Orthorhombic Ba3Sr3Zn2CdGe3 from first principles

Ba3Sr3Zn2CdGe3 was built from BaSrZnSn (F-43m) by replacing 33.3% of the Zn by Cd in an ordered pattern, then replacing Sn by Ge.

The geometry is from r2SCAN (500 eV cutoff) under symmetry constraints. Values from PBEsol, the machine-learned potential PET-OMAD-S and the hybrid HSE06 follow a separate relaxation.

Computing times, on virtual CPUs of a shared AMD EPYC server
Method | k-points | One run
r2SCAN | 6×6×6 | 3.2 min on 2 CPUs
PBEsol | 6×6×6 | 2.6 min on 1 CPU
HSE06 | 6×6×6 | 89 s on 16 CPUs
r2SCAN50+SOC | 3×3×3 | 7.6 min on 16 CPUs
PET-OMAD-S | n/a | under 1 s on 1 CPU
One run is the wall time to compute the 12-atom cell from scratch, at fixed geometry with those k-points, plus any analysis of its bands, orbitals and charges, which differs between methods. Semilocal runs correct the energies, forces and stresses of r2SCAN50+SOC for a coarse k-mesh, and a single run's time leaves them out.

data_Ba3Sr3Zn2CdGe3
_symmetry_space_group_name_H-M 'Imm2'
_symmetry_Int_Tables_number 44
_cell_length_a 5.623
_cell_length_b 16.878
_cell_length_c 7.942
_cell_angle_alpha 90
_cell_angle_beta 90
_cell_angle_gamma 90
loop_
_atom_site_label
_atom_site_fract_x
_atom_site_fract_y
_atom_site_fract_z
Cd1 0 0.5 0.2481
Zn1 0 0.1673 0.251
Sr1 0 0.3322 0.5021
Sr2 0 0 0.4957
Ge1 0 0.1657 0.7491
Ge2 0.5 0 0.2521
Ba1 0 0 0.0052
Ba2 0 0.3312 0.9972

Property | Method and value
Formation energy (eV/atom) | r2SCAN gives −0.451, PBEsol gives −0.406, PET-OMAD-S gives −0.385, HSE06 gives −0.401
Volume per atom (Å³) | r2SCAN gives 31.41, PBEsol gives 29.88, PET-OMAD-S gives 30.10, HSE06 gives 31.83
Bulk modulus (GPa) | PET-OMAD-S gives 31

It has no band gap in r2SCAN.

At 0 K, PET-OMAD-S finds no imaginary vibration in a supercell of 48 atoms.